Computed properties of W2MoAl7Co (Cm)

This crystal was derived from W2MoAl8 (C2/m) by replacing 12.5% of the Al by Co in an ordered pattern.

Method
The geometry is from r2SCAN (500 eV cutoff) under symmetry constraints. Values from the hybrid HSE06 and PBEsol follow a separate relaxation.

Computing times, on virtual CPUs of a shared AMD EPYC server
Method | k-points | One run
r2SCAN | 9×9×3 | 1.7 min on 1 CPU
PBEsol | 9×9×3 | 65 s on 1 CPU
r2SCAN+rVV10 | 9×9×3 | 55 s on 1 CPU
HSE06 | 9×9×3 | 78 s on 6 CPUs
PBEsol+DMFT (w2dynamics) | 10×10×4 | not given
One run is the wall time to compute the 11-atom cell from scratch, at fixed geometry with those k-points, plus any analysis of its bands, orbitals and charges, which differs between methods. DMFT's k-points and times are for primitive cells, which can have fewer atoms, and one run covers its bands and all the iterations of its loop.

The properties listed below are for a state with no moment on Co. HSE06 tends to make a metal's bands too wide and its moments too large, so a GGA is often nearer to measurement. The density of states is a broadened average over interpolated bands, and can be 20% or more from the value at the Fermi level itself.

Structure
data_W2MoAl7Co
_symmetry_space_group_name_H-M 'Cm'
_symmetry_Int_Tables_number 8
_cell_length_a 9.105
_cell_length_b 3.656
_cell_length_c 9.773
_cell_angle_alpha 90
_cell_angle_beta 102.51
_cell_angle_gamma 90
loop_
_atom_site_label
_atom_site_fract_x
_atom_site_fract_y
_atom_site_fract_z
Co1 0.7975 0 0.7185
Al1 0.196 0 0.2758
Al2 0.7311 0 0.0861
Al3 0.2731 0 0.8961
Al4 0.6433 0 0.4635
Al5 0.3624 0 0.5584
Al6 0.5295 0 0.8145
Al7 0.4605 0 0.1797
Mo1 0.0039 0 0.0049
W1 0.921 0 0.3589
W2 0.0817 0 0.6437

Properties
Property | Method and value
Formation energy (eV/atom) | r2SCAN gives −0.157, HSE06 gives −0.117, PBEsol gives −0.150
Volume per atom (Å³) | r2SCAN gives 14.44, HSE06 gives 14.40, PBEsol gives 14.38
Density of states within 0.4 eV of E_F (states/eV per atom) | r2SCAN gives 0.52, HSE06 gives 0.32, PBEsol gives 0.57

It has no band gap in r2SCAN, and the states at the Fermi level are mainly W d and Co d. It has none in HSE06 either. The force field EAM has no result, as it relaxes the crystal to another structure. Dynamical mean-field theory (PBEsol+DMFT in w2dynamics; U = 7.3 eV and J = 0.88 eV on Co d; U = 3.2 eV and J = 0.53 eV on Mo d) describes the paramagnet at 600 K. Such results depend on U and J. The paramagnet is a Fermi liquid. It has a mass enhancement of 1.3 and no large unscreened d moment.

Stability
At 0 K, the machine-learned potential SevenNet-l3i5 finds no imaginary vibration in a supercell of 44 atoms. Its r2SCAN energy of mixing from W2MoAl8 and W2MoCo8 in the C2/m structure is +54 meV/atom.